Relaxed structures: ScInNb2S4Se4

Biaxial strain was applied to a sheet of ScInNb2S4Se4 in its plane. Positive strain is tensile. Only the atoms relaxed in the strained cells.

A sheet of ScInNb2S4Se4, unstable to distortion according to a learned potential, relaxed in PBE (GPAW):
12
Lattice="7.1471 0 0 -3.5735 6.5548 0 0 0 16.1497" pbc="T T F"
Se -1.787 5.786 6.529
Se 0.118 2.002 6.588
Se 3.456 2.002 6.588
Se 1.787 5.498 6.688
In -1.787 3.413 7.734
Sc 1.787 3.239 8.272
Nb 0.037 6.467 8.385
Nb 3.536 6.467 8.385
S 5.36 1.06 9.566
S -0.079 4.454 9.593
S 3.652 4.454 9.593
S 1.787 1.041 9.651

A sheet of ScInNb2S4Se4, +1% biaxial strain in its plane, relaxed in PBE (GPAW):
12
Lattice="7.219 0 0 -3.6095 6.6197 0 0 0 16.1497" pbc="T T F"
Se -1.805 5.855 6.539
Se 0.12 2.02 6.616
Se 3.489 2.02 6.616
Se 1.805 5.563 6.706
In -1.805 3.463 7.677
Sc 1.805 3.276 8.274
Nb 0.042 6.533 8.399
Nb 3.567 6.533 8.399
S 1.805 1.041 9.637
S 5.414 1.032 9.576
S -0.09 4.501 9.568
S 3.7 4.501 9.568

A sheet of ScInNb2S4Se4, +2% biaxial strain in its plane, relaxed in PBE (GPAW):
12
Lattice="7.2905 0 0 -3.6453 6.6852 0 0 0 16.1497" pbc="T T F"
Se -1.823 5.924 6.548
Se 0.12 2.04 6.644
Se 3.525 2.04 6.644
Se 1.823 5.63 6.721
In -1.823 3.514 7.621
Sc 1.823 3.313 8.271
Nb 0.047 6.597 8.414
Nb 3.598 6.597 8.414
S -0.098 4.55 9.544
S 3.744 4.55 9.544
S 1.823 1.041 9.622
S 5.468 1 9.589

A sheet of ScInNb2S4Se4, +4% biaxial strain in its plane, relaxed in PBE (GPAW):
12
Lattice="7.4335 0 0 -3.7167 6.8163 0 0 0 16.1497" pbc="T T F"
Se -1.858 6.055 6.57
Se 0.119 2.09 6.696
Se 3.598 2.09 6.696
Se 1.858 5.772 6.744
In -1.858 3.604 7.511
Sc 1.858 3.392 8.253
Nb 0.056 6.716 8.445
Nb 3.661 6.716 8.445
S -0.1 4.654 9.508
S 3.816 4.654 9.508
S 5.575 0.933 9.616
S 1.858 1.039 9.582
